Relaxed structures: RbBeF3

One point defect at a time was put into RbBeF3: F vacancy (site 1 of 3); F vacancy (site 3 of 3); H interstitial. The perfect cell has 40 atoms. Its lattice was held, and the atoms relaxed.

RbBeF3 (P212121), relaxed in r2SCAN+rVV10:
{"group": "P2_12_12_1", "cell": {"a": 4.611, "b": 5.694, "c": 11.704}, "sites": [["Be", "4a", 0.1572, 0.7616, 0.573], ["F", "4a", 0.1843, 0.2595, 0.9529], ["F", "4a", 0.2275, 0.5477, 0.6439], ["F", "4a", 0.2305, 0.9953, 0.6267], ["Rb", "4a", 0.224, 0.2288, 0.3552]]}

A neutral F vacancy (site 1 of 3) in RbBeF3 (P212121), 40-atom cell, spin-polarized, relaxed in HSE06:
39
Lattice="-4.6475 5.7554 0 -4.6475 -5.7554 0 4.6475 0 12.6981" pbc="T T T"
F -1.803 1.449 0.292
F -6.36 1.245 0.478
Be -3.277 1.192 0.837
Be -7.91 1.171 0.884
F -3.44 -0.284 1.11
F -8.199 -0.276 1.213
Rb -5.777 -1.777 1.791
Rb -1.124 -1.859 1.857
F -3.522 -3.585 1.987
F -3.5 2.124 2.001
F -5.826 -0.713 4.355
F -1.2 -0.672 4.395
Rb -3.55 -4.672 4.568
Rb -3.545 1.101 4.603
F -1.199 -3.123 5.133
F -1.172 2.613 5.186
Be -1.464 -1.677 5.493
Be -1.452 4.07 5.482
F -2.998 -1.558 5.925
F -2.998 4.187 5.88
F -0.664 -1.298 6.816
F -5.327 -1.247 6.802
Be -3.794 -1.153 7.243
Be 0.882 -1.168 7.217
F 1.148 0.287 7.534
F -3.502 0.29 7.591
Rb -1.226 -3.907 8.203
Rb -1.186 1.802 8.204
F -3.544 -2.159 8.342
F 1.178 -2.159 8.317
F -1.096 -5.177 10.694
F -0.967 0.679 10.808
Rb -3.384 -1.069 10.9
Rb 1.291 -1.144 10.915
F -1.109 -2.678 11.176
F -0.999 3.102 11.611
Be -0.897 -4.076 11.708
Be -0.789 1.649 11.945
F 0.609 -4.157 12.259

A neutral F vacancy (site 1 of 3) in RbBeF3 (P212121), 40-atom cell, spin-polarized, relaxed in PBEsol:
39
Lattice="-4.6045 5.6845 0 -4.6045 -5.6845 0 4.6045 0 12.5293" pbc="T T T"
F -1.718 1.403 0.334
F -6.245 1.206 0.513
Be -3.219 1.178 0.834
Be -7.816 1.157 0.872
F -3.414 -0.3 1.103
F -8.13 -0.293 1.189
Rb -5.726 -1.751 1.75
Rb -1.114 -1.838 1.829
F -3.487 -3.518 1.97
F -3.458 2.125 1.99
F -5.776 -0.688 4.279
F -1.193 -0.642 4.318
Rb -3.517 -4.615 4.511
Rb -3.514 1.087 4.55
F -1.185 -3.105 5.068
F -1.158 2.557 5.128
Be -1.472 -1.653 5.414
Be -1.46 4.019 5.405
F -3.024 -1.554 5.807
F -3.023 4.117 5.763
F -5.332 -1.211 6.749
F -0.71 -1.257 6.762
Be 0.854 -1.152 7.124
Be -3.781 -1.137 7.152
F 1.144 0.307 7.429
F -3.466 0.311 7.489
Rb -1.216 -3.855 8.086
Rb -1.175 1.78 8.085
F -3.514 -2.151 8.246
F 1.161 -2.154 8.219
F -1.079 -5.134 10.53
F -0.949 0.651 10.646
Rb -3.349 -1.051 10.759
Rb 1.284 -1.135 10.774
F -1.105 -2.623 11.028
Be -0.863 -4.028 11.545
F -0.991 3.085 11.46
Be -0.755 1.627 11.783
F 0.667 -4.087 12.048

A neutral F vacancy (site 1 of 3) in RbBeF3 (P212121), 40-atom cell, spin-polarized, relaxed in r2SCAN:
39
Lattice="-4.6119 5.7109 0 -4.6119 -5.7109 0 4.6119 0 12.2832" pbc="T T T"
F -1.67 1.393 0.352
F -6.221 1.247 0.536
Be -3.192 1.228 0.817
Be -7.792 1.218 0.866
F -3.413 -0.225 1.169
F -8.124 -0.205 1.254
Rb -5.729 -1.72 1.721
Rb -1.104 -1.792 1.797
F -3.471 -3.43 1.898
F -3.433 2.239 1.913
F -5.815 -0.584 4.232
F -1.225 -0.54 4.265
Rb -3.54 -4.596 4.407
Rb -3.537 1.137 4.445
F -1.207 -3.032 4.86
F -1.177 2.652 4.932
Be -1.512 -1.613 5.289
Be -1.497 4.085 5.29
F -3.063 4.151 5.628
F -3.067 -1.546 5.662
F -0.751 -1.289 6.649
F -5.375 -1.238 6.648
Be -3.818 -1.201 7.023
Be 0.814 -1.217 6.998
F -3.482 0.213 7.446
F 1.123 0.211 7.388
Rb -1.234 -3.94 7.905
F -3.54 -2.277 8.045
F 1.125 -2.282 8.022
Rb -1.194 1.739 7.953
F -1.053 -5.225 10.344
Rb -3.317 -1.071 10.518
F -0.919 0.557 10.482
Rb 1.311 -1.195 10.556
F -1.093 -2.707 10.761
F -0.96 3.027 11.14
Be -0.828 -4.088 11.312
Be -0.706 1.598 11.552
F 0.712 -4.119 11.779

A neutral F vacancy (site 1 of 3) in RbBeF3 (P212121), 40-atom cell, spin-polarized, relaxed in r2SCAN+rVV10:
39
Lattice="-4.6113 5.6941 0 -4.6113 -5.6941 0 4.6113 0 11.7045" pbc="T T T"
F -1.571 1.408 0.409
F -6.15 1.385 0.631
Be -3.12 1.39 0.809
Be -7.737 1.387 0.87
F -8.084 0.083 1.542
F -3.393 0.082 1.507
F -3.461 -3.058 1.647
F -3.394 2.631 1.62
Rb -5.703 -1.454 1.689
Rb -1.089 -1.52 1.691
Rb -3.543 1.355 4.14
Rb -3.58 -4.336 4.159
F -5.844 -0.196 4.224
F -1.235 -0.234 4.198
F -1.222 -2.786 4.329
F -1.231 2.946 4.294
Be -1.555 -1.473 4.996
Be -1.557 4.241 4.995
F -3.13 -1.472 5.296
F -3.131 4.252 5.298
F -5.432 -1.405 6.402
F -0.822 -1.4 6.404
Be -3.857 -1.392 6.705
Be 0.753 -1.397 6.708
F -3.51 -0.081 7.37
F 1.08 -0.097 7.403
Rb -1.248 -4.215 7.456
F -3.535 -2.631 7.504
F -3.518 3.045 7.479
Rb -1.222 1.481 7.664
F -1.043 -2.938 10.036
Rb 1.325 -1.41 10.001
Rb -3.288 -1.319 9.993
F 3.578 0.203 9.956
F -0.93 0.213 10.195
F -0.937 2.758 10.311
Be -0.761 -4.237 10.75
Be -0.665 1.452 11.012
F 0.803 -4.24 11.143

A neutral F vacancy (site 3 of 3) in RbBeF3 (P212121), 40-atom cell, spin-polarized, relaxed in HSE06:
39
Lattice="-4.6475 5.7554 0 -4.6475 -5.7554 0 4.6475 0 12.6981" pbc="T T T"
F -6.276 1.311 0.462
F -1.631 1.286 0.464
Be -7.815 1.219 0.881
Be -3.174 1.202 0.883
F -8.094 -0.212 1.283
F -3.464 -0.235 1.252
Rb -5.747 -1.776 1.796
Rb -1.09 -1.764 1.766
F -3.435 -3.5 1.95
F -3.437 2.221 1.969
F -1.196 -0.734 4.35
Rb -3.567 -4.705 4.448
F -5.858 -0.712 4.379
Rb -3.561 1.048 4.509
F -1.215 2.593 5.126
F -1.188 -3.165 5.174
Be -1.469 -1.711 5.468
Be -1.469 4.041 5.478
F -3.001 -1.582 5.891
F -3.012 4.166 5.921
F -5.32 -1.334 6.798
F -0.679 -1.272 6.797
Be -3.787 -1.213 7.226
Be 0.836 -1.247 7.23
F -3.524 0.23 7.592
Rb -1.249 -4.009 8.139
Rb -1.252 1.786 8.158
F -3.512 -2.224 8.318
F 1.082 -2.249 8.316
F -1.123 -5.03 10.723
F -1.133 0.725 10.729
Rb -3.405 -1.06 10.86
Rb 1.226 -1.063 10.879
F -1.124 -2.592 11.534
F -1.113 3.169 11.508
Be -0.85 -4.049 11.838
Be -0.845 1.715 11.833
F 0.693 -4.181 12.245
F 0.694 1.586 12.247

A neutral F vacancy (site 3 of 3) in RbBeF3 (P212121), 40-atom cell, spin-polarized, relaxed in PBEsol:
39
Lattice="-4.6045 5.6845 0 -4.6045 -5.6845 0 4.6045 0 12.5293" pbc="T T T"
F -6.165 1.285 0.492
F -1.562 1.262 0.497
Be -7.723 1.208 0.869
Be -3.123 1.19 0.874
F -3.431 -0.254 1.222
F -8.023 -0.231 1.249
Rb -1.077 -1.745 1.734
Rb -5.694 -1.754 1.762
F -3.402 -3.437 1.938
F -3.403 2.21 1.963
F -5.812 -0.681 4.305
F -1.187 -0.705 4.279
Rb -3.534 -4.642 4.395
Rb -3.526 1.032 4.46
F -1.17 -3.15 5.111
F -1.2 2.54 5.062
Be -1.472 -1.69 5.394
Be -1.478 3.993 5.403
F -3.024 -1.585 5.775
F -3.038 4.098 5.809
F -5.322 -1.298 6.747
F -0.726 -1.239 6.75
Be -3.769 -1.202 7.134
Be 0.807 -1.232 7.146
F -3.482 0.247 7.487
Rb -1.24 -3.968 8.022
Rb -1.242 1.767 8.046
F -3.483 -2.222 8.221
F 1.068 -2.244 8.227
F -1.11 -4.993 10.569
F -1.115 0.693 10.573
Rb 1.212 -1.051 10.749
Rb -3.375 -1.042 10.722
F -1.122 -2.537 11.376
F -1.107 3.154 11.352
Be -0.823 -3.996 11.674
Be -0.815 1.697 11.669
F 0.739 -4.103 12.04
F 0.741 1.593 12.048

A neutral F vacancy (site 3 of 3) in RbBeF3 (P212121), 40-atom cell, spin-polarized, relaxed in r2SCAN:
39
Lattice="-4.6119 5.7109 0 -4.6119 -5.7109 0 4.6119 0 12.2832" pbc="T T T"
F -6.137 1.303 0.507
F -1.522 1.269 0.524
Be -3.085 1.243 0.883
Be -7.698 1.267 0.86
F -3.416 -0.16 1.338
F -8.019 -0.129 1.344
Rb -5.688 -1.708 1.748
Rb -1.051 -1.704 1.719
F -3.377 -3.33 1.839
F -3.372 2.339 1.884
F -1.22 -0.594 4.233
Rb -3.563 -4.609 4.279
F -5.86 -0.57 4.261
Rb -3.551 1.086 4.355
F -1.222 2.647 4.85
F -1.202 -3.077 4.889
Be -1.515 -1.649 5.272
Be -1.524 4.064 5.283
F -3.071 -1.572 5.634
F -3.083 4.123 5.676
F -5.368 -1.325 6.637
F -0.773 -1.29 6.645
Be -3.814 -1.258 7.004
Be 0.767 -1.258 7.023
F -3.508 0.156 7.446
Rb -1.259 -4.028 7.871
Rb -1.271 1.744 7.911
F -3.52 -2.338 8.021
F 1.041 -2.322 8.051
F -1.093 -5.139 10.401
F -1.077 0.566 10.407
Rb -3.361 -1.101 10.487
Rb 1.235 -1.143 10.576
F -1.075 3.058 11.017
F -1.113 -2.653 11.064
Be -0.792 -4.083 11.437
Be -0.769 1.634 11.428
F 0.777 -4.158 11.771
F 0.787 1.556 11.794

A neutral F vacancy (site 3 of 3) in RbBeF3 (P212121), 40-atom cell, spin-polarized, relaxed in r2SCAN+rVV10:
39
Lattice="-4.6113 5.6941 0 -4.6113 -5.6941 0 4.6113 0 11.7045" pbc="T T T"
F -1.45 1.335 0.574
F -6.067 1.351 0.563
Be -7.645 1.346 0.843
Be -3.027 1.335 0.873
F -7.987 0.028 1.492
F -3.373 0.006 1.498
F -3.364 -3.106 1.634
Rb -1.024 -1.56 1.694
Rb -5.661 -1.55 1.712
F -3.35 2.556 1.697
Rb -3.587 -4.377 4.116
F -5.891 -0.272 4.177
F -1.255 -0.277 4.151
Rb -3.581 1.284 4.17
F -1.231 -2.821 4.359
F -1.254 2.877 4.355
Be -1.571 -1.491 4.986
Be -1.584 4.199 5.006
F -3.144 -1.487 5.293
F -3.156 4.184 5.339
F -5.438 -1.389 6.396
F -0.849 -1.37 6.403
Be -3.868 -1.355 6.7
Be 0.71 -1.334 6.724
F -3.544 -0.01 7.309
Rb -1.277 -4.157 7.568
F -3.54 -2.559 7.55
Rb -1.299 1.59 7.583
F -3.582 3.185 7.607
Rb -3.334 -1.314 10.014
F 3.544 0.238 10.036
F -1.048 0.257 10.037
Rb 1.258 -1.357 10.142
F -1.08 -2.906 10.248
F -1.05 2.806 10.245
Be -0.736 -4.24 10.865
Be -0.716 1.471 10.867
F 0.847 -4.257 11.139
F 0.856 1.455 11.172

A neutral H interstitial in RbBeF3 (P212121), 40-atom cell, spin-polarized, relaxed in HSE06:
41
Lattice="-4.6475 5.7554 0 -4.6475 -5.7554 0 4.6475 0 12.6981" pbc="T T T"
F -6.294 1.297 0.488
F -1.642 1.278 0.458
Be -7.838 1.201 0.896
Be -3.178 1.199 0.894
F -3.469 -0.242 1.246
F -8.122 -0.24 1.259
Rb -5.748 -1.785 1.807
Rb -1.108 -1.802 1.829
F -3.464 -3.539 1.98
F -3.428 2.209 1.989
F -5.832 -0.724 4.371
F -1.238 -0.712 4.372
Rb -3.561 -4.732 4.5
Rb -3.545 1.049 4.522
F -1.209 -3.184 5.054
F -1.162 2.578 5.132
Be -1.484 -1.749 5.444
Be -1.451 4.024 5.464
F -3.01 -1.659 5.911
F -2.993 4.115 5.872
F -0.665 -1.391 6.756
F -5.333 -1.317 6.798
Be -3.793 -1.219 7.223
Be 0.865 -1.229 7.19
F -3.503 0.234 7.528
F 1.111 0.233 7.496
Rb -1.237 -4.024 8.093
Rb -1.229 1.79 8.128
F -3.551 -2.199 8.349
F 1.156 -2.195 8.316
H -1.198 -1.172 9.144
F -1.137 -4.98 10.707
F -1.151 0.792 10.738
Rb -3.454 -1.059 10.946
Rb 1.238 -1.047 10.914
F -1.128 -2.561 11.587
F -1.138 3.208 11.601
Be -0.859 -4.026 11.848
Be -0.867 1.742 11.873
F 0.682 -4.173 12.257
F 0.677 1.603 12.271

A neutral H interstitial in RbBeF3 (P212121), 40-atom cell, spin-polarized, relaxed in PBEsol:
41
Lattice="-4.6045 5.6845 0 -4.6045 -5.6845 0 4.6045 0 12.5293" pbc="T T T"
F -1.568 1.241 0.489
F -6.174 1.254 0.514
Be -7.735 1.167 0.884
Be -3.123 1.165 0.878
F -8.036 -0.284 1.216
F -3.431 -0.288 1.189
Rb -5.687 -1.783 1.778
Rb -1.091 -1.794 1.786
F -3.42 -3.506 1.976
F -3.396 2.167 1.982
F -5.785 -0.692 4.299
F -1.236 -0.68 4.281
Rb -3.534 -4.667 4.466
Rb -3.521 1.047 4.49
F -1.203 -3.154 5.01
F -1.161 2.533 5.088
Be -1.5 -1.708 5.364
Be -1.466 3.988 5.398
F -3.045 -1.628 5.788
F -3.025 4.07 5.765
F -0.723 -1.314 6.698
F -5.341 -1.266 6.754
Be -3.782 -1.183 7.133
Be 0.825 -1.193 7.107
F -3.473 0.275 7.426
F 1.102 0.269 7.414
Rb -1.228 -3.948 7.994
Rb -1.222 1.778 8.025
F 1.117 -2.18 8.222
F -3.514 -2.173 8.251
H -1.178 -1.163 9.033
F -1.114 -4.959 10.551
F -1.127 0.736 10.578
Rb -3.411 -1.056 10.805
Rb 1.225 -1.039 10.77
F -1.114 -2.522 11.419
F -1.13 3.171 11.426
Be -0.822 -3.989 11.681
Be -0.831 1.706 11.702
F 0.736 -4.11 12.057
F 0.73 1.6 12.064

A neutral H interstitial in RbBeF3 (P212121), 40-atom cell, spin-polarized, relaxed in r2SCAN:
41
Lattice="-4.6119 5.7109 0 -4.6119 -5.7109 0 4.6119 0 12.2832" pbc="T T T"
F -6.151 1.278 0.539
F -1.538 1.25 0.51
Be -7.715 1.228 0.889
Be -3.096 1.223 0.878
F -8.035 -0.188 1.315
F -3.43 -0.197 1.273
Rb -1.079 -1.753 1.758
Rb -5.68 -1.741 1.762
F -3.4 -3.405 1.902
F -3.372 2.291 1.91
F -1.277 -0.567 4.221
Rb -3.555 -4.657 4.35
F -5.811 -0.583 4.263
Rb -3.543 1.11 4.391
F -1.227 -3.072 4.764
F -1.163 2.632 4.882
Be -1.541 -1.667 5.222
Be -1.489 4.052 5.28
F -3.083 -1.629 5.647
F -3.053 4.094 5.622
F -0.749 -1.356 6.563
F -5.379 -1.304 6.655
Be 0.795 -1.261 6.969
Be -3.814 -1.246 7.008
F -3.49 0.186 7.37
F 1.085 0.173 7.357
Rb -1.247 -4.02 7.818
Rb -1.237 1.734 7.874
F 1.087 -2.304 8.023
F -3.534 -2.289 8.065
H -1.196 -1.232 8.863
F -1.095 -5.054 10.365
F -1.108 0.645 10.408
Rb 1.24 -1.074 10.539
Rb -3.408 -1.1 10.598
F -1.096 -2.596 11.149
F -1.122 3.11 11.124
Be -0.791 -4.046 11.451
Be -0.802 1.671 11.469
F 0.77 -4.153 11.801
F 0.763 1.593 11.805

A neutral H interstitial in RbBeF3 (P212121), 40-atom cell, spin-polarized, relaxed in r2SCAN+rVV10:
41
Lattice="-4.6113 5.6941 0 -4.6113 -5.6941 0 4.6113 0 11.7045" pbc="T T T"
F -1.47 1.273 0.58
F -6.081 1.355 0.593
Be -7.659 1.328 0.877
Be -3.046 1.318 0.876
F -7.995 -0.036 1.435
F -3.417 -0.033 1.432
Rb -1.054 -1.609 1.637
Rb -5.654 -1.606 1.685
F -3.344 2.512 1.748
F -3.381 -3.186 1.751
F -1.31 -0.354 4.049
Rb -3.585 -4.511 4.153
F -5.828 -0.347 4.152
Rb -3.57 1.253 4.177
F -1.265 -2.903 4.315
F -1.186 2.792 4.431
Be -1.595 -1.557 4.912
Be -1.53 4.144 5.003
F -3.146 -1.561 5.308
F -3.105 4.143 5.282
F -0.803 -1.388 6.272
F -5.436 -1.375 6.418
Be 0.746 -1.352 6.659
Be -3.856 -1.347 6.713
F -3.519 0.025 7.245
F 1.058 0.016 7.22
Rb -1.27 -4.133 7.444
Rb -1.264 1.604 7.539
F -3.544 -2.511 7.622
F -3.565 3.174 7.568
H -1.207 -1.376 8.469
F 3.533 0.459 9.933
Rb 1.263 -1.191 10.021
F -1.082 0.407 10.007
Rb -3.396 -1.206 10.095
F -1.09 2.941 10.371
F -1.08 -2.714 10.491
Be -0.743 -4.125 10.902
Be -0.745 1.568 10.903
F 0.836 -4.188 11.18
F 0.833 1.533 11.182
